Relaxed structures: ZrN

Superlattices of ZrN and ZrC were built with (0001) interfaces. Each has n planes of N and then n of C, and n was varied. Each stands free: its atoms and lattice relaxed, so the two kinds of layer share one in-plane lattice. The two pure crystals are given unstrained, in the same structure.

Zr2CN (P-3m1), 1 + 1 superlattice, relaxed in PBEsol (VASP):
{"group": "P-3m1", "cell": {"a": 3.211, "c": 5.51}, "sites": [["C", "1a", 0, 0, 0], ["N", "1b", 0, 0, 0.5], ["Zr", "2d", "1/3", "2/3", 0.2473]]}

Zr2CN (P-6m2), 2 + 2 superlattice, relaxed in PBEsol (VASP):
{"group": "P-6m2", "cell": {"a": 3.216, "c": 10.986}, "sites": [["C", "2g", 0, 0, 0.1274], ["N", "2g", 0, 0, 0.379], ["Zr", "1c", "1/3", "2/3", 0], ["Zr", "1d", "1/3", "2/3", 0.5], ["Zr", "2i", "2/3", "1/3", 0.2469]]}

Zr2CN (P-3m1), 3 + 3 superlattice, relaxed in PBEsol (VASP):
{"group": "P-3m1", "cell": {"a": 3.218, "c": 16.464}, "sites": [["C", "1a", 0, 0, 0], ["C", "2c", 0, 0, 0.1693], ["N", "1b", 0, 0, 0.5], ["N", "2c", 0, 0, 0.3375], ["Zr", "2d", "1/3", "2/3", 0.248], ["Zr", "2d", "1/3", "2/3", 0.5828], ["Zr", "2d", "1/3", "2/3", 0.9173]]}

Zr2CN (P-6m2), 4 + 4 superlattice, relaxed in PBEsol (VASP):
{"group": "P-6m2", "cell": {"a": 3.223, "c": 21.87}, "sites": [["C", "2g", 0, 0, 0.063], ["C", "2g", 0, 0, 0.1898], ["N", "2g", 0, 0, 0.3164], ["N", "2g", 0, 0, 0.4386], ["Zr", "1e", "2/3", "1/3", 0], ["Zr", "1f", "2/3", "1/3", 0.5], ["Zr", "2h", "1/3", "2/3", 0.1246], ["Zr", "2h", "1/3", "2/3", 0.3754], ["Zr", "2i", "2/3", "1/3", 0.2487]]}
